Relaxed structures: Ca2AgIn

In Ca2AgIn, every In atom was replaced by Ga, Cd or Sn. Each began in the structure of Ca2AgIn, and the atoms and the lattice relaxed within its symmetry.

Ca2AgIn (Fm-3m), relaxed in rev-vdW-DF2 (VASP):
{"group": "Fm-3m", "cell": {"a": 7.498}, "sites": [["Ag", "4a", 0, 0, 0], ["Ca", "8c", 0.25, 0.25, 0.25], ["In", "4b", 0, 0, 0.5]]}

Ca2AgIn (Fm-3m), relaxed in r2SCAN+SOC (our DFT code):
{"group": "Fm-3m", "cell": {"a": 7.536}, "sites": [["Ag", "4a", 0, 0, 0], ["Ca", "8c", 0.25, 0.25, 0.25], ["In", "4b", 0, 0, 0.5]]}

Ca2AgIn (Fm-3m), relaxed in OFR2 (VASP):
{"group": "Fm-3m", "cell": {"a": 7.461}, "sites": [["Ag", "4a", 0, 0, 0], ["Ca", "8c", 0.25, 0.25, 0.25], ["In", "4b", 0, 0, 0.5]]}

Ca2AgIn (Fm-3m), relaxed in HSE12s (our DFT code):
{"group": "Fm-3m", "cell": {"a": 7.638}, "sites": [["Ag", "4a", 0, 0, 0], ["Ca", "8c", 0.25, 0.25, 0.25], ["In", "4b", 0, 0, 0.5]]}

Ca2AgIn (Fm-3m), relaxed in LDA (SIESTA):
{"group": "Fm-3m", "cell": {"a": 7.312}, "sites": [["Ag", "4a", 0, 0, 0], ["Ca", "8c", 0.25, 0.25, 0.25], ["In", "4b", 0, 0, 0.5]]}

Ca2AgGa (Fm-3m), relaxed in PBEsol (our DFT code):
{"group": "Fm-3m", "cell": {"a": 7.255}, "sites": [["Ag", "4a", 0, 0, 0], ["Ca", "8c", 0.25, 0.25, 0.25], ["Ga", "4b", 0, 0, 0.5]]}

Ca2AgGa (Fm-3m), relaxed in rev-vdW-DF2 (VASP):
{"group": "Fm-3m", "cell": {"a": 7.306}, "sites": [["Ag", "4a", 0, 0, 0], ["Ca", "8c", 0.25, 0.25, 0.25], ["Ga", "4b", 0, 0, 0.5]]}

Ca2AgGa (Fm-3m), relaxed in r2SCAN+SOC (our DFT code):
{"group": "Fm-3m", "cell": {"a": 7.333}, "sites": [["Ag", "4a", 0, 0, 0], ["Ca", "8c", 0.25, 0.25, 0.25], ["Ga", "4b", 0, 0, 0.5]]}

Ca2AgGa (Fm-3m), relaxed in OFR2 (VASP):
{"group": "Fm-3m", "cell": {"a": 7.249}, "sites": [["Ag", "4a", 0, 0, 0], ["Ca", "8c", 0.25, 0.25, 0.25], ["Ga", "4b", 0, 0, 0.5]]}

Ca2AgGa (Fm-3m), relaxed in HSE06 (our DFT code):
{"group": "Fm-3m", "cell": {"a": 7.419}, "sites": [["Ag", "4a", 0, 0, 0], ["Ca", "8c", 0.25, 0.25, 0.25], ["Ga", "4b", 0, 0, 0.5]]}

Ca2AgGa (Fm-3m), relaxed in HSE12s (our DFT code):
{"group": "Fm-3m", "cell": {"a": 7.445}, "sites": [["Ag", "4a", 0, 0, 0], ["Ca", "8c", 0.25, 0.25, 0.25], ["Ga", "4b", 0, 0, 0.5]]}

Ca2AgGa (Fm-3m), relaxed in LDA (SIESTA):
{"group": "Fm-3m", "cell": {"a": 7.136}, "sites": [["Ag", "4a", 0, 0, 0], ["Ca", "8c", 0.25, 0.25, 0.25], ["Ga", "4b", 0, 0, 0.5]]}

Ca2AgCd (Fm-3m), relaxed in PBEsol (our DFT code):
{"group": "Fm-3m", "cell": {"a": 7.411}, "sites": [["Ag", "4a", 0, 0, 0], ["Ca", "8c", 0.25, 0.25, 0.25], ["Cd", "4b", 0, 0, 0.5]]}

Ca2AgCd (Fm-3m), relaxed in rev-vdW-DF2 (VASP):
{"group": "Fm-3m", "cell": {"a": 7.46}, "sites": [["Ag", "4a", 0, 0, 0], ["Ca", "8c", 0.25, 0.25, 0.25], ["Cd", "4b", 0, 0, 0.5]]}

Ca2AgCd (Fm-3m), relaxed in r2SCAN+SOC (our DFT code):
{"group": "Fm-3m", "cell": {"a": 7.502}, "sites": [["Ag", "4a", 0, 0, 0], ["Ca", "8c", 0.25, 0.25, 0.25], ["Cd", "4b", 0, 0, 0.5]]}

Ca2AgCd (Fm-3m), relaxed in OFR2 (VASP):
{"group": "Fm-3m", "cell": {"a": 7.422}, "sites": [["Ag", "4a", 0, 0, 0], ["Ca", "8c", 0.25, 0.25, 0.25], ["Cd", "4b", 0, 0, 0.5]]}

Ca2AgCd (Fm-3m), relaxed in HSE06 (our DFT code):
{"group": "Fm-3m", "cell": {"a": 7.606}, "sites": [["Ag", "4a", 0, 0, 0], ["Ca", "8c", 0.25, 0.25, 0.25], ["Cd", "4b", 0, 0, 0.5]]}

Ca2AgCd (Fm-3m), relaxed in HSE12s (our DFT code):
{"group": "Fm-3m", "cell": {"a": 7.645}, "sites": [["Ag", "4a", 0, 0, 0], ["Ca", "8c", 0.25, 0.25, 0.25], ["Cd", "4b", 0, 0, 0.5]]}

Ca2AgCd (Fm-3m), relaxed in LDA (SIESTA):
{"group": "Fm-3m", "cell": {"a": 7.245}, "sites": [["Ag", "4a", 0, 0, 0], ["Ca", "8c", 0.25, 0.25, 0.25], ["Cd", "4b", 0, 0, 0.5]]}

Ca2AgSn (Fm-3m), relaxed in rev-vdW-DF2 (VASP):
{"group": "Fm-3m", "cell": {"a": 7.477}, "sites": [["Ag", "4a", 0, 0, 0], ["Ca", "8c", 0.25, 0.25, 0.25], ["Sn", "4b", 0, 0, 0.5]]}

Ca2AgSn (Fm-3m), relaxed in r2SCAN+SOC (our DFT code):
{"group": "Fm-3m", "cell": {"a": 7.511}, "sites": [["Ag", "4a", 0, 0, 0], ["Ca", "8c", 0.25, 0.25, 0.25], ["Sn", "4b", 0, 0, 0.5]]}

Ca2AgSn (Fm-3m), relaxed in OFR2 (VASP):
{"group": "Fm-3m", "cell": {"a": 7.442}, "sites": [["Ag", "4a", 0, 0, 0], ["Ca", "8c", 0.25, 0.25, 0.25], ["Sn", "4b", 0, 0, 0.5]]}

Ca2AgSn (Fm-3m), relaxed in HSE12s (our DFT code):
{"group": "Fm-3m", "cell": {"a": 7.58}, "sites": [["Ag", "4a", 0, 0, 0], ["Ca", "8c", 0.25, 0.25, 0.25], ["Sn", "4b", 0, 0, 0.5]]}

Ca2AgCd (Fm-3m), held on the lattice of Ca2AgIn, relaxed in r2SCAN (our DFT code):
{"group": "Fm-3m", "cell": {"a": 7.54}, "sites": [["Ag", "4a", 0, 0, 0], ["Ca", "8c", 0.25, 0.25, 0.25], ["Cd", "4b", 0, 0, 0.5]]}

Ca2AgCd (Fm-3m), held on the lattice of Ca2AgIn, relaxed in PBEsol (our DFT code):
{"group": "Fm-3m", "cell": {"a": 7.446}, "sites": [["Ag", "4a", 0, 0, 0], ["Ca", "8c", 0.25, 0.25, 0.25], ["Cd", "4b", 0, 0, 0.5]]}

Ca2AgCd (Fm-3m), held on the lattice of Ca2AgIn, relaxed in rev-vdW-DF2 (VASP):
{"group": "Fm-3m", "cell": {"a": 7.498}, "sites": [["Ag", "4a", 0, 0, 0], ["Ca", "8c", 0.25, 0.25, 0.25], ["Cd", "4b", 0, 0, 0.5]]}

Ca2AgCd (Fm-3m), held on the lattice of Ca2AgIn, relaxed in r2SCAN+SOC (our DFT code):
{"group": "Fm-3m", "cell": {"a": 7.536}, "sites": [["Ag", "4a", 0, 0, 0], ["Ca", "8c", 0.25, 0.25, 0.25], ["Cd", "4b", 0, 0, 0.5]]}

Ca2AgCd (Fm-3m), held on the lattice of Ca2AgIn, relaxed in OFR2 (VASP):
{"group": "Fm-3m", "cell": {"a": 7.462}, "sites": [["Ag", "4a", 0, 0, 0], ["Ca", "8c", 0.25, 0.25, 0.25], ["Cd", "4b", 0, 0, 0.5]]}

Ca2AgCd (Fm-3m), held on the lattice of Ca2AgIn, relaxed in HSE06 (our DFT code):
{"group": "Fm-3m", "cell": {"a": 7.611}, "sites": [["Ag", "4a", 0, 0, 0], ["Ca", "8c", 0.25, 0.25, 0.25], ["Cd", "4b", 0, 0, 0.5]]}

Ca2AgCd (Fm-3m), held on the lattice of Ca2AgIn, relaxed in HSE12s (our DFT code):
{"group": "Fm-3m", "cell": {"a": 7.638}, "sites": [["Ag", "4a", 0, 0, 0], ["Ca", "8c", 0.25, 0.25, 0.25], ["Cd", "4b", 0, 0, 0.5]]}

Ca2AgCd (Fm-3m), held on the lattice of Ca2AgIn, relaxed in LDA (SIESTA):
{"group": "Fm-3m", "cell": {"a": 7.312}, "sites": [["Ag", "4a", 0, 0, 0], ["Ca", "8c", 0.25, 0.25, 0.25], ["Cd", "4b", 0, 0, 0.5]]}
